Relaxed structures: Mg2SiO4

In Mg2SiO4, a fraction x of the Si atoms was replaced by Ge. Every composition used one cell of 14 atoms with 2 of these sites, and the atoms and the lattice relaxed.

Mg2SiO4 (P-3m1), relaxed in LDA (VASP):
{"group": "P-3m1", "cell": {"a": 5.865, "c": 4.754}, "sites": [["Mg", "1a", 0, 0, 0], ["Mg", "3f", 0, 0.5, 0.5], ["O", "2d", "1/3", "2/3", 0.7304], ["O", "6i", 0.1867, 0.3734, 0.2231], ["Si", "2d", "1/3", "2/3", 0.0704]]}

Mg2SiO4 (P-3m1), relaxed in r2SCAN-L (VASP):
{"group": "P-3m1", "cell": {"a": 5.922, "c": 4.773}, "sites": [["Mg", "1a", 0, 0, 0], ["Mg", "3f", 0, 0.5, 0.5], ["O", "2d", "1/3", "2/3", 0.7334], ["O", "6i", 0.1876, 0.3753, 0.2237], ["Si", "2d", "1/3", "2/3", 0.0723]]}

Mg2SiO4 (P-3m1), relaxed in r2SCAN+D3(BJ) (VASP):
{"group": "P-3m1", "cell": {"a": 5.893, "c": 4.762}, "sites": [["Mg", "1a", 0, 0, 0], ["Mg", "3f", 0, 0.5, 0.5], ["O", "2d", "1/3", "2/3", 0.7336], ["O", "6i", 0.1874, 0.3748, 0.2235], ["Si", "2d", "1/3", "2/3", 0.0723]]}

Mg2SiO4 (P-3m1), relaxed in PBEsol0 (our DFT code):
{"group": "P-3m1", "cell": {"a": 5.898, "c": 4.751}, "sites": [["Mg", "1a", 0, 0, 0], ["Mg", "3f", 0, 0.5, 0.5], ["O", "2d", "1/3", "2/3", 0.7337], ["O", "6i", 0.1882, 0.3765, 0.2228], ["Si", "2d", "1/3", "2/3", 0.0722]]}

Mg4SiGeO8 (P3m1), relaxed in HSE06 (our DFT code):
{"group": "P3m1", "cell": {"a": 5.977, "c": 4.856}, "sites": [["Ge", "1b", "1/3", "2/3", 0.0636], ["Mg", "1a", 0, 0, 0.0098], ["Mg", "3d", 0.5018, 0.0035, 0.4974], ["O", "1b", "1/3", "2/3", 0.7095], ["O", "1c", "2/3", "1/3", 0.261], ["O", "3d", 0.1815, 0.3631, 0.2333], ["O", "3d", 0.3795, 0.1897, 0.7791], ["Si", "1c", "2/3", "1/3", 0.9268]]}

Mg4SiGeO8 (P3m1), relaxed in LDA (VASP):
{"group": "P3m1", "cell": {"a": 5.898, "c": 4.845}, "sites": [["Ge", "1b", "1/3", "2/3", 0.0604], ["Mg", "1a", 0, 0, 0.0067], ["Mg", "3d", 0.502, 0.004, 0.4969], ["O", "1b", "1/3", "2/3", 0.7013], ["O", "1c", "2/3", "1/3", 0.2654], ["O", "3d", 0.1783, 0.3565, 0.2357], ["O", "3d", 0.3753, 0.1877, 0.7796], ["Si", "1c", "2/3", "1/3", 0.9298]]}

Mg4SiGeO8 (P3m1), relaxed in r2SCAN-L (VASP):
{"group": "P3m1", "cell": {"a": 5.951, "c": 4.859}, "sites": [["Ge", "1b", "1/3", "2/3", 0.0622], ["Mg", "1a", 0, 0, 0.0077], ["Mg", "3d", 0.5018, 0.0036, 0.4968], ["O", "1b", "1/3", "2/3", 0.706], ["O", "1c", "2/3", "1/3", 0.263], ["O", "3d", 0.1798, 0.3595, 0.2353], ["O", "3d", 0.377, 0.1885, 0.779], ["Si", "1c", "2/3", "1/3", 0.928]]}

Mg4SiGeO8 (P3m1), relaxed in r2SCAN+D3(BJ) (VASP):
{"group": "P3m1", "cell": {"a": 5.923, "c": 4.843}, "sites": [["Ge", "1b", "1/3", "2/3", 0.0628], ["Mg", "1a", 0, 0, 0.0069], ["Mg", "3d", 0.5018, 0.0035, 0.4972], ["O", "1b", "1/3", "2/3", 0.7074], ["O", "1c", "2/3", "1/3", 0.2629], ["O", "3d", 0.1798, 0.3596, 0.2345], ["O", "3d", 0.3766, 0.1883, 0.7789], ["Si", "1c", "2/3", "1/3", 0.928]]}

Mg4SiGeO8 (P3m1), relaxed in PBEsol0 (our DFT code):
{"group": "P3m1", "cell": {"a": 5.926, "c": 4.83}, "sites": [["Ge", "1b", "1/3", "2/3", 0.063], ["Mg", "1a", 0, 0, 0.0082], ["Mg", "3d", 0.5017, 0.0034, 0.4974], ["O", "1b", "1/3", "2/3", 0.7089], ["O", "1c", "2/3", "1/3", 0.2627], ["O", "3d", 0.1811, 0.3623, 0.2329], ["O", "3d", 0.3782, 0.1891, 0.7795], ["Si", "1c", "2/3", "1/3", 0.9279]]}

Mg2GeO4 (P-3m1), relaxed in HSE06 (our DFT code):
{"group": "P-3m1", "cell": {"a": 6.003, "c": 4.939}, "sites": [["Ge", "2d", "1/3", "2/3", 0.063], ["Mg", "1a", 0, 0, 0], ["Mg", "3f", 0, 0.5, 0.5], ["O", "2d", "1/3", "2/3", 0.7127], ["O", "6i", 0.1825, 0.3649, 0.2303]]}

Mg2GeO4 (P-3m1), relaxed in LDA (VASP):
{"group": "P-3m1", "cell": {"a": 5.928, "c": 4.938}, "sites": [["Ge", "2d", "1/3", "2/3", 0.0596], ["Mg", "1a", 0, 0, 0], ["Mg", "3f", 0, 0.5, 0.5], ["O", "2d", "1/3", "2/3", 0.7051], ["O", "6i", 0.1793, 0.3586, 0.2323]]}

Mg2GeO4 (P-3m1), relaxed in r2SCAN+D3(BJ) (VASP):
{"group": "P-3m1", "cell": {"a": 5.95, "c": 4.928}, "sites": [["Ge", "2d", "1/3", "2/3", 0.0618], ["Mg", "1a", 0, 0, 0], ["Mg", "3f", 0, 0.5, 0.5], ["O", "2d", "1/3", "2/3", 0.7104], ["O", "6i", 0.1807, 0.3615, 0.2314]]}

Mg2GeO4 (P-3m1), relaxed in PBEsol0 (our DFT code):
{"group": "P-3m1", "cell": {"a": 5.951, "c": 4.91}, "sites": [["Ge", "2d", "1/3", "2/3", 0.0623], ["Mg", "1a", 0, 0, 0], ["Mg", "3f", 0, 0.5, 0.5], ["O", "2d", "1/3", "2/3", 0.712], ["O", "6i", 0.182, 0.364, 0.23]]}
